Relaxed structures: ZrMnRh2

Films of ZrMnRh2 with (110) faces were cut to different thicknesses. Each has the bulk's composition, and bare surfaces. The in-plane lattice was held at the bulk's, and all atoms relaxed.

ZrMnRh2 (Fm-3m), spin-polarized, relaxed in PBEsol:
{"group": "Fm-3m", "cell": {"a": 6.268}, "sites": [["Mn", "4b", 0, 0, 0.5], ["Rh", "8c", 0.25, 0.25, 0.25], ["Zr", "4a", 0, 0, 0]]}

The (110) surface of ZrMnRh2 (Fm-3m), 4.4 Å film, spin-polarized, relaxed in PBEsol:
8
Lattice="4.4323 0 0 0 6.2683 0 0 0 15.2162" pbc="T T F"
Zr 2.216 3.134 6.437
Mn 2.216 0 6.496
Rh 0 1.482 6.684
Rh 0 4.787 6.684
Rh 2.216 1.653 8.532
Rh 2.216 4.616 8.532
Mn 0 3.134 8.721
Zr 0 0 8.779

The (110) surface of ZrMnRh2 (Fm-3m), 6.6 Å film, spin-polarized, relaxed in PBEsol:
12
Lattice="4.4323 0 0 0 6.2683 0 0 0 17.4324" pbc="T T F"
Mn 2.216 0 6.46
Zr 2.216 3.134 6.475
Rh 0 1.568 6.648
Rh 0 4.7 6.648
Zr 0 0 8.716
Rh 2.216 1.623 8.716
Mn 0 3.134 8.716
Rh 2.216 4.646 8.716
Rh 0 1.568 10.784
Rh 0 4.7 10.784
Mn 2.216 0 10.972
Zr 2.216 3.134 10.957

The (110) surface of ZrMnRh2 (Fm-3m), 8.9 Å film, spin-polarized, relaxed in PBEsol:
16
Lattice="4.4323 0 0 0 6.2683 0 0 0 19.6485" pbc="T T F"
Mn 2.216 0 6.444
Zr 2.216 3.134 6.419
Rh 0 1.557 6.682
Rh 0 4.711 6.682
Rh 2.216 1.6 8.667
Mn 0 3.134 8.72
Rh 2.216 4.668 8.667
Zr 0 0 8.754
Mn 2.216 0 10.929
Zr 2.216 3.134 10.894
Rh 0 1.534 10.981
Rh 0 4.735 10.981
Rh 2.216 1.577 12.967
Rh 2.216 4.691 12.967
Zr 0 0 13.23
Mn 0 3.134 13.205
